Relaxed structures: CdPbAsSb

In CdPbAsSb, every As atom was replaced by P or Bi. Each began in the structure of CdPbAsSb, and the atoms and the lattice relaxed within its symmetry.

CdPbPSb (I212121), relaxed in PBEsol (VASP):
{"group": "I2_12_12_1", "cell": {"a": 6.157, "b": 6.292, "c": 12.728}, "sites": [["Cd", "4c", 0, 0.25, 0.6001], ["P", "4b", 0.25, 0.0037, 0], ["Pb", "4c", 0, 0.25, 0.1209], ["Sb", "4a", 0.2129, 0.5, 0.75]]}

CdPbBiSb (I212121), relaxed in PBEsol (VASP):
{"group": "I2_12_12_1", "cell": {"a": 6.564, "b": 6.741, "c": 13.458}, "sites": [["Bi", "4a", 0.2165, 0, 0.25], ["Cd", "4c", 0, 0.25, 0.1109], ["Pb", "4c", 0, 0.25, 0.6292], ["Sb", "4b", 0.25, 0.4997, 0]]}

CdPbPSb (I212121), held on the lattice of CdPbAsSb, relaxed in r2SCAN (VASP):
{"group": "I2_12_12_1", "cell": {"a": 6.386, "b": 6.453, "c": 12.895}, "sites": [["Cd", "4c", 0, 0.25, 0.6035], ["P", "4b", 0.25, 0.0032, 0], ["Pb", "4c", 0, 0.25, 0.1189], ["Sb", "4a", 0.2238, 0.5, 0.75]]}

CdPbPSb (I212121), held on the lattice of CdPbAsSb, relaxed in PBEsol (VASP):
{"group": "I2_12_12_1", "cell": {"a": 6.333, "b": 6.401, "c": 12.847}, "sites": [["Cd", "4c", 0, 0.25, 0.6025], ["P", "4b", 0.25, 0.0011, 0], ["Pb", "4c", 0, 0.25, 0.1193], ["Sb", "4a", 0.219, 0.5, 0.75]]}
